Tetragonal P2OTe2 from first principles

P2OTe2 was built from Sb2OTe2 (P4/nmm; itself made from Bi2OS2 by substitution) by replacing Sb by P.

PBE+D3(BJ): plane-wave DFT (VASP), gave the structure

Computing times, on virtual CPUs of a shared server
Method | k-points | One run
PBE+D3(BJ) (VASP) | 9×9×3 | 4.2 min on 1 CPU
r2SCAN+rVV10 (VASP) | 9×9×3 | 11 min on 2 CPUs
HSEsol (VASP) | 5×5×1 | 12 min on 2 CPUs
One run is the wall time to compute the 10-atom cell from scratch, at fixed geometry with those k-points, plus any analysis of its bands, orbitals and charges, which differs between methods.

A machine-learned potential finds that this structure, once disturbed, distorts and gains at least 302 meV per atom. The density of states is a broadened average over interpolated bands, and can be 20% or more from the value at the Fermi level itself. The orbitals' densities at the program's own Fermi level add up to more than the PBE+D3(BJ) density of states. Two such values in three are over 10% too low, and some by half. The formation energy's elemental references include orthorhombic P.

Formation energy (eV/atom): PBE+D3(BJ) gives 0.031
Volume per atom (Å³): PBE+D3(BJ) gives 19.63
Density of states at E_F (states/eV per atom): PBE+D3(BJ) gives 0.18

It has no band gap in PBE+D3(BJ), and the states at the Fermi level are mainly Te p and P p. With 12×12×4 k-points in place of 9×9×3, PBE+D3(BJ) gives a density of states at E_F of 0.24 states/eV per atom.

In PBE+D3(BJ) it is unstable against its elements.

The crystal is tetragonal (P4/nmm). Its primitive cell in POSCAR format:
P2OTe2
1.0
3.7161 0 0
0 3.7161 0
0 0 14.2124
O P Te
2 4 4
Direct
0 0 0.5
0.5 0.5 0.5
0 0.5 0.854
0.5 0 0.146
0.5 0 0.5723
0 0.5 0.4277
0.5 0 0.8935
0 0.5 0.1065
0 0.5 0.6788
0.5 0 0.3212